Relaxed structures: Sn2SiGe3

In Sn2SiGe3, one Ge atom in 12 (site 3 of 6) was replaced by P, Sb or Bi. All runs used one cell of 24 atoms, in which the atoms and the lattice relaxed.

Sn2SiGe3 (P1), relaxed in r2SCAN+rVV10+SOC:
24
Lattice="2.4424 4.1796 -6.819 2.4426 -4.186 -6.8228 -8.4333 -2.0943 -6.7809" pbc="T T T"
Ge -3.691 -2.099 -17.821
Si -4.67 -0.008 -16.919
Ge -4.665 -4.189 -14.495
Ge -4.665 -0.006 -14.494
Sn -1.121 -2.098 -14.37
Ge -2.404 -4.19 -13.521
Ge -2.404 -0.007 -13.519
Si -2.344 -4.187 -11.143
Si -2.344 -0.004 -11.141
Ge -6.134 -2.096 -11.001
Sn 1.301 -2.096 -10.997
Sn 1.301 2.087 -10.995
Sn -3.591 -2.097 -10.312
Sn -3.591 2.086 -10.31
Ge -0.102 -4.188 -10.235
Ge -0.102 -0.005 -10.233
Si -7.112 -0.005 -10.098
Ge -0.073 -4.185 -7.764
Ge -0.073 -0.002 -7.762
Sn -3.564 -2.094 -7.55
Sn 2.409 -0.004 -6.884
Ge -1.06 -2.094 -6.821
Ge -1.06 2.088 -6.82
Sn -0.033 -0.001 -0.063

Sn2SiGe3 (P1), relaxed in HSE06:
24
Lattice="2.4354 4.1865 -6.8011 2.4367 -4.1892 -6.8022 -8.4692 -2.0935 -6.782" pbc="T T T"
Ge -3.724 -2.099 -17.777
Si -4.727 -0.005 -16.895
Ge -4.702 -4.189 -14.461
Ge -4.703 -0.001 -14.46
Sn -1.169 -2.095 -14.347
Ge -2.422 -4.19 -13.499
Ge -2.423 -0.002 -13.499
Si -2.387 -4.187 -11.111
Si -2.388 0.001 -11.111
Ge -6.16 -2.097 -10.976
Sn 1.275 -2.095 -10.969
Sn 1.274 2.093 -10.968
Sn -3.615 -2.094 -10.303
Sn -3.616 2.094 -10.303
Ge -0.122 -4.19 -10.224
Ge -0.123 -0.002 -10.223
Si -7.163 -0.004 -10.093
Ge -0.066 -4.187 -7.741
Ge -0.066 0.001 -7.741
Sn -3.605 -2.094 -7.546
Sn 2.423 -0.002 -6.859
Ge -1.097 -2.094 -6.821
Ge -1.098 2.094 -6.821
Sn -0.013 0 -0.057

P substituting for Ge (site 3 of 6) in Sn2SiGe3 (P1), 1 in 12, relaxed in r2SCAN:
24
Lattice="2.4628 4.2199 -6.8695 2.441 -4.1876 -6.8575 -8.448 -2.1143 -6.8109" pbc="T T T"
Ge -3.708 -2.093 -17.916
Si -4.625 0.015 -16.994
Ge -4.704 -4.189 -14.571
Ge -4.644 -0.002 -14.552
Sn -1.116 -2.095 -14.451
Ge -2.441 -4.193 -13.579
P -2.393 0.021 -13.598
Si -2.338 0.009 -11.269
Si -2.338 -4.199 -11.194
Ge -6.163 -2.102 -11.054
Sn 1.31 -2.093 -11.052
Sn 1.34 2.118 -11.034
Sn -3.603 -2.1 -10.4
Sn -3.596 2.118 -10.401
Ge -0.092 -4.19 -10.285
Ge -0.09 0.017 -10.332
Si -7.113 -0.004 -10.142
Ge -0.071 -4.201 -7.807
Ge -0.128 0.016 -7.842
Sn -3.545 -2.098 -7.59
Sn 2.383 0.023 -6.918
Ge -1.023 -2.105 -6.823
Ge -1.039 2.132 -6.846
Sn -0.022 0.006 -0.046

P substituting for Ge (site 3 of 6) in Sn2SiGe3 (P1), 1 in 12, relaxed in PBEsol:
24
Lattice="2.4562 4.2101 -6.8498 2.4329 -4.1791 -6.8391 -8.4251 -2.1122 -6.7932" pbc="T T T"
Ge -3.707 -2.092 -17.873
Si -4.608 0.011 -16.944
Ge -4.694 -4.18 -14.532
Ge -4.626 -0.007 -14.508
Sn -1.109 -2.092 -14.409
P -2.383 0.017 -13.566
Ge -2.436 -4.187 -13.542
Si -2.338 -4.193 -11.162
Si -2.337 0.007 -11.244
Ge -6.154 -2.1 -11.029
Sn 1.309 -2.092 -11.014
Sn 1.342 2.112 -10.99
Sn -3.598 -2.097 -10.373
Sn -3.59 2.11 -10.373
Ge -0.096 -4.183 -10.261
Ge -0.093 0.015 -10.312
Si -7.091 -0.006 -10.115
Ge -0.072 -4.194 -7.789
Ge -0.14 0.016 -7.826
Sn -3.529 -2.098 -7.565
Sn 2.366 0.024 -6.906
Ge -1.008 -2.102 -6.794
Ge -1.028 2.128 -6.819
Sn -0.021 0.006 -0.051

P substituting for Ge (site 3 of 6) in Sn2SiGe3 (P1), 1 in 12, relaxed in HSE06:
24
Lattice="2.4444 4.2087 -6.836 2.4395 -4.2017 -6.8334 -8.4775 -2.1055 -6.809" pbc="T T T"
Ge -3.741 -2.103 -17.86
Si -4.68 0.002 -16.957
Ge -4.742 -4.196 -14.535
Ge -4.689 -0.011 -14.51
Sn -1.153 -2.102 -14.405
P -2.429 0.006 -13.563
Ge -2.474 -4.203 -13.545
Si -2.355 -4.204 -11.159
Si -2.364 0.003 -11.239
Ge -6.187 -2.101 -11.025
Sn 1.3 -2.1 -11.012
Sn 1.319 2.106 -10.994
Sn -3.628 -2.106 -10.375
Sn -3.626 2.112 -10.374
Ge -0.098 -4.204 -10.259
Ge -0.11 0.006 -10.297
Si -7.151 0 -10.131
Ge -0.073 -4.211 -7.781
Ge -0.134 0.008 -7.804
Sn -3.578 -2.099 -7.57
Sn 2.372 0.003 -6.886
Ge -1.059 -2.118 -6.815
Ge -1.077 2.124 -6.827
Sn -0.023 0 -0.046

Sb substituting for Ge (site 3 of 6) in Sn2SiGe3 (P1), 1 in 12, relaxed in r2SCAN:
24
Lattice="2.477 4.2564 -6.9412 2.4581 -4.221 -6.9262 -8.5521 -2.1262 -6.8983" pbc="T T T"
Ge -3.776 -2.107 -18.121
Si -4.755 0.023 -17.252
Ge -4.758 -4.223 -14.751
Ge -4.927 0.021 -14.824
Sn -1.049 -2.24 -14.648
Sb -2.459 0.018 -13.779
Ge -2.494 -4.217 -13.715
Si -2.373 -4.228 -11.31
Ge -6.244 -2.107 -11.185
Sn 1.31 -2.11 -11.165
Si -2.364 0.01 -11.197
Sn 1.304 2.139 -11.192
Sn -3.67 -2.126 -10.502
Sn -3.66 2.15 -10.506
Ge -0.108 -4.219 -10.396
Ge -0.07 0.016 -10.374
Si -7.214 0.005 -10.271
Ge -0.104 -4.223 -7.899
Ge -0.075 0.006 -7.881
Sn -3.533 -1.982 -7.721
Sn 2.388 -4.172 -6.978
Sn 2.415 -0.009 -6.981
Ge -1.043 -2.105 -6.918
Ge -1.013 2.134 -6.911

Sb substituting for Ge (site 3 of 6) in Sn2SiGe3 (P1), 1 in 12, relaxed in PBEsol:
24
Lattice="2.4704 4.2451 -6.9209 2.4502 -4.2116 -6.9075 -8.5282 -2.1238 -6.8797" pbc="T T T"
Ge -3.773 -2.106 -18.074
Si -4.738 0.018 -17.203
Ge -4.912 0.018 -14.78
Ge -4.744 -4.216 -14.711
Sn -1.038 -2.244 -14.607
Ge -2.49 -4.209 -13.674
Sb -2.448 0.013 -13.746
Si -2.371 -4.22 -11.274
Ge -6.234 -2.106 -11.16
Si -2.362 0.007 -11.168
Sn 1.304 2.131 -11.152
Sn 1.307 -2.107 -11.127
Sn -3.665 -2.122 -10.474
Sn -3.654 2.142 -10.478
Ge -0.111 -4.211 -10.371
Ge -0.073 0.014 -10.35
Si -7.192 0.002 -10.243
Ge -0.106 -4.214 -7.881
Ge -0.081 0.006 -7.862
Sn -3.517 -1.975 -7.698
Sn 2.379 -4.16 -6.962
Sn 2.405 -0.011 -6.966
Ge -1.03 -2.103 -6.892
Ge -0.999 2.129 -6.884

Sb substituting for Ge (site 3 of 6) in Sn2SiGe3 (P1), 1 in 12, relaxed in HSE06:
24
Lattice="2.4589 4.245 -6.9166 2.4519 -4.2282 -6.9088 -8.5852 -2.1189 -6.907" pbc="T T T"
Ge -3.813 -2.115 -18.086
Si -4.815 0.013 -17.239
Ge -4.971 0.012 -14.805
Ge -4.806 -4.227 -14.737
Sn -1.094 -2.24 -14.62
Sb -2.505 0.01 -13.757
Ge -2.537 -4.221 -13.698
Si -2.393 -4.229 -11.29
Ge -6.268 -2.106 -11.171
Si -2.391 0.005 -11.182
Sn 1.28 2.131 -11.166
Sn 1.292 -2.115 -11.142
Sn -3.697 -2.131 -10.491
Sn -3.691 2.145 -10.491
Ge -0.122 -4.224 -10.376
Ge -0.091 0.008 -10.353
Si -7.261 0.006 -10.279
Ge -0.11 -4.227 -7.876
Ge -0.086 -0.001 -7.856
Sn -3.566 -1.982 -7.714
Sn 2.38 -4.188 -6.958
Sn 2.4 -0.023 -6.954
Ge -1.079 -2.112 -6.914
Ge -1.054 2.126 -6.903

Bi substituting for Ge (site 3 of 6) in Sn2SiGe3 (P1), 1 in 12, relaxed in r2SCAN:
24
Lattice="2.4791 4.2665 -6.9645 2.4598 -4.2312 -6.9496 -8.5782 -2.1319 -6.9287" pbc="T T T"
Ge -3.793 -2.116 -18.191
Ge -5.01 0.024 -14.917
Ge -4.771 -4.235 -14.811
Sn -1.031 -2.287 -14.71
Ge -2.506 -4.227 -13.761
Bi -2.478 0.016 -13.84
Si -2.387 -4.24 -11.347
Ge -6.26 -2.11 -11.23
Sn 1.302 -2.115 -11.203
Si -2.369 0.008 -11.186
Sn 1.287 2.144 -11.245
Sn -3.683 -2.13 -10.536
Sn -3.673 2.151 -10.536
Si -7.273 -4.244 -10.373
Ge -0.118 -4.228 -10.431
Ge -0.069 0.015 -10.389
Si -7.24 0.004 -10.314
Ge -0.119 -4.226 -7.927
Ge -0.059 0.001 -7.895
Sn -3.53 -1.948 -7.767
Sn 2.378 -4.175 -7.007
Sn 2.425 -0.014 -7.004
Ge -1.056 -2.101 -6.95
Ge -1.005 2.132 -6.934

Bi substituting for Ge (site 3 of 6) in Sn2SiGe3 (P1), 1 in 12, relaxed in PBEsol:
24
Lattice="2.4729 4.2542 -6.944 2.4524 -4.2212 -6.931 -8.554 -2.129 -6.9093" pbc="T T T"
Ge -3.79 -2.114 -18.143
Ge -4.997 0.023 -14.873
Ge -4.755 -4.227 -14.771
Sn -1.015 -2.296 -14.671
Bi -2.466 0.006 -13.81
Ge -2.502 -4.22 -13.717
Si -2.385 -4.231 -11.311
Ge -6.25 -2.108 -11.205
Sn 1.3 -2.111 -11.164
Si -2.367 0.005 -11.16
Sn 1.287 2.135 -11.204
Sn -3.679 -2.125 -10.507
Sn -3.667 2.142 -10.509
Ge -0.12 -4.22 -10.405
Ge -0.073 0.013 -10.363
Si -7.249 -4.235 -10.345
Si -7.219 0 -10.286
Ge -0.119 -4.216 -7.908
Ge -0.066 0.001 -7.874
Sn -3.515 -1.942 -7.742
Sn 2.371 -4.159 -6.99
Sn 2.416 -0.017 -6.989
Ge -1.044 -2.099 -6.922
Ge -0.989 2.129 -6.904

Bi substituting for Ge (site 3 of 6) in Sn2SiGe3 (P1), 1 in 12, relaxed in r2SCAN+rVV10+SOC:
24
Lattice="2.4673 4.2488 -6.9339 2.449 -4.2116 -6.9175 -8.5432 -2.1203 -6.8986" pbc="T T T"
Ge -3.785 -2.103 -18.113
Ge -4.992 0.029 -14.851
Ge -4.75 -4.212 -14.744
Sn -1.022 -2.277 -14.645
Bi -2.466 0.018 -13.78
Ge -2.497 -4.206 -13.698
Si -2.38 -4.22 -11.295
Ge -6.241 -2.098 -11.184
Sn 1.28 2.135 -11.192
Sn 1.296 -2.104 -11.149
Si -2.363 0.009 -11.132
Sn -3.675 -2.12 -10.492
Sn -3.665 2.143 -10.491
Ge -0.12 -4.209 -10.385
Si -7.242 -4.222 -10.328
Si -7.211 0.006 -10.269
Ge -0.072 0.017 -10.342
Ge -0.119 -4.205 -7.892
Ge -0.06 0.002 -7.859
Sn -3.512 -1.935 -7.734
Sn 2.368 -4.153 -6.977
Sn 2.415 -0.013 -6.974
Ge -1.049 -2.092 -6.916
Ge -0.996 2.126 -6.899

Bi substituting for Ge (site 3 of 6) in Sn2SiGe3 (P1), 1 in 12, relaxed in HSE06:
24
Lattice="2.4648 4.2503 -6.9348 2.4613 -4.2393 -6.9293 -8.6158 -2.1215 -6.9287" pbc="T T T"
Ge -3.821 -2.121 -18.141
Ge -5.056 0.013 -14.88
Ge -4.809 -4.235 -14.781
Sn -1.065 -2.275 -14.667
Bi -2.526 0.007 -13.805
Ge -2.535 -4.229 -13.738
Si -2.402 -4.241 -11.324
Ge -6.288 -2.106 -11.205
Sn 1.294 -2.122 -11.172
Si -2.398 0.001 -11.162
Sn 1.266 2.128 -11.207
Sn -3.712 -2.14 -10.521
Sn -3.703 2.145 -10.51
Si -7.319 -4.24 -10.373
Ge -0.126 -4.236 -10.407
Ge -0.09 0.001 -10.365
Si -7.289 0.01 -10.309
Ge -0.116 -4.231 -7.9
Ge -0.069 -0.014 -7.866
Sn -3.561 -1.952 -7.754
Sn 2.38 -4.188 -6.984
Sn 2.413 -0.035 -6.973
Ge -1.092 -2.115 -6.94
Ge -1.04 2.12 -6.92
